Computed properties of TiV2NbO8 (P2/m)

The starting structure is that of VO2 (P4_2/mnm), with 1/4 of the V replaced by Ti and 1/4 of the V replaced by Nb in one ordered arrangement.

Method
We optimised the atoms and lattice with plane-wave r2SCAN in VASP, keeping the symmetry. For comparison we relaxed it with PBEsol (VASP) and the machine-learned potential MACE-MPA-0.

Computing times, on virtual CPUs of a shared AMD EPYC server
Method | k-points | One run
r2SCAN (VASP) | 7×11×3 | 4 min on 16 CPUs
PBEsol (VASP) | 7×11×3 | 3.6 min on 8 CPUs
TASK (VASP) | 7×11×3 | 22 min on 12 CPUs
HSE06 (VASP) | 4×6×2 | 87 min on 16 CPUs
MACE-MPA-0 | n/a | under 1 s on 1 CPU
One run is the wall time to compute the 12-atom cell from scratch, at fixed geometry with those k-points, plus any analysis of its bands, orbitals and charges, which differs between methods.

A machine-learned potential finds that this structure, once disturbed, distorts and gains at least 14 meV per atom. r2SCAN tends to overstate a metal's moments. The spins were started parallel, and another order may lie lower.

Structure
data_TiV2NbO8
_symmetry_space_group_name_H-M 'P2/m'
_symmetry_Int_Tables_number 10
_cell_length_a 4.573
_cell_length_b 3.028
_cell_length_c 9.165
_cell_angle_alpha 90
_cell_angle_beta 90.56
_cell_angle_gamma 90
loop_
_atom_site_label
_atom_site_fract_x
_atom_site_fract_y
_atom_site_fract_z
O1 0.3065 0 0.1532
O2 0.3012 0 0.6522
O3 0.1978 0.5 0.4025
O4 0.8008 0.5 0.0996
Ti1 0 0 0.5
V1 0.4919 0.5 0.2625
Nb1 0 0 0

Properties
Method | Formation energy (eV/atom) | Spin moment per atom (μB) | Volume per atom (Å³) | Bulk modulus (GPa)
r2SCAN | −2.909 | 0.25 | 10.57 | n/a
PBEsol | −2.686 | 0.24 | 10.41 | n/a
MACE-MPA-0 | n/a | n/a | 11.11 | 175

It has no band gap in r2SCAN, and the states at the Fermi level are mainly V d. PBEsol+DMFT in the program w2dynamics has no result, as its self-consistent loop didn't settle.

Stability
At 0 K, MACE-MPA-0 finds it unstable, with imaginary vibration at the zone centre (down to 372i cm⁻¹).